RbCdInCl6 (P312)

The starting structure is a calculated one from the Alexandria database (agm005072880).

Method
Structure relaxed by r2SCAN in our DFT code. Relaxed separately: the hybrid HSE06 (our DFT code), PBEsol (our DFT code) and the machine-learned potential PET-OMAD-S+D3(BJ).

Computing times, on virtual CPUs of a shared AMD EPYC server
Method | k-points | One run
r2SCAN (our DFT code) | 5×5×4 | 73 s on 1 CPU
r2SCAN (VASP) | 5×5×4 | not given
PBEsol (our DFT code) | 5×5×4 | 34 s on 1 CPU
r2SCAN+SOC (our DFT code) | 5×5×4 | 96 s on 2 CPUs
HSE06 (our DFT code) | 5×5×4 | 70 s on 4 CPUs
HISS (our DFT code) | 3×3×2 | 84 s on 1 CPU
PET-OMAD-S+D3(BJ) | n/a | under 1 s on 1 CPU
One run is the wall time to compute the 9-atom cell from scratch, at fixed geometry with those k-points, plus any analysis of its bands, orbitals and charges, which differs between methods. Semilocal runs correct the energies, forces and stresses of HISS (our DFT code) for a coarse k-mesh, and a single run's time leaves them out.

Structure
The crystal is trigonal (P312). Its primitive cell in extended XYZ format, in Å:
9
Lattice="6.7116 0 0 -3.3558 5.8124 0 0 0 7.3092" pbc="T T T"
Cl 2.474 0.067 5.125
Cl 5.417 2.109 5.125
Cl 2.177 3.636 5.125
Cl 4.535 3.636 2.184
Cl 4.237 0.067 2.184
Cl 1.295 2.109 2.184
Rb 0 0 0
Cd 0 3.875 3.655
In 3.356 1.937 3.655

Rb has 6 Cl at 3.30 Å; Cd has 6 Cl at 2.64 Å; In has 6 Cl at 2.54 Å.

Properties
Property | r2SCAN | HSE06 | PBEsol | PET-OMAD-S+D3(BJ)
Band gap (eV) | 4.26 | 5.01 | 3.58 | n/a
Formation energy (eV/atom) | −1.615 | −1.477 | −1.390 | −1.428
Volume per atom (Å³) | 31.68 | 32.23 | 31.04 | 29.07
Bulk modulus (GPa) | n/a | n/a | 16 | 18
Harmonic-mean electron mass (m_e) | 0.673 | n/a | 0.607 | n/a
Shear modulus (GPa) | n/a | n/a | 6 | 7
Debye temperature from elasticity (K) | n/a | n/a | 152 | 153
Highest TO phonon at Γ (cm⁻¹) | n/a | n/a | 262 | 270

In r2SCAN the gap is nearly direct; the valence edge is mainly Cl p.

Stability
At 0 K, PBEsol finds no imaginary vibration at the zone centre, though PET-OMAD-S+D3(BJ) finds a vibration that is very soft or unstable.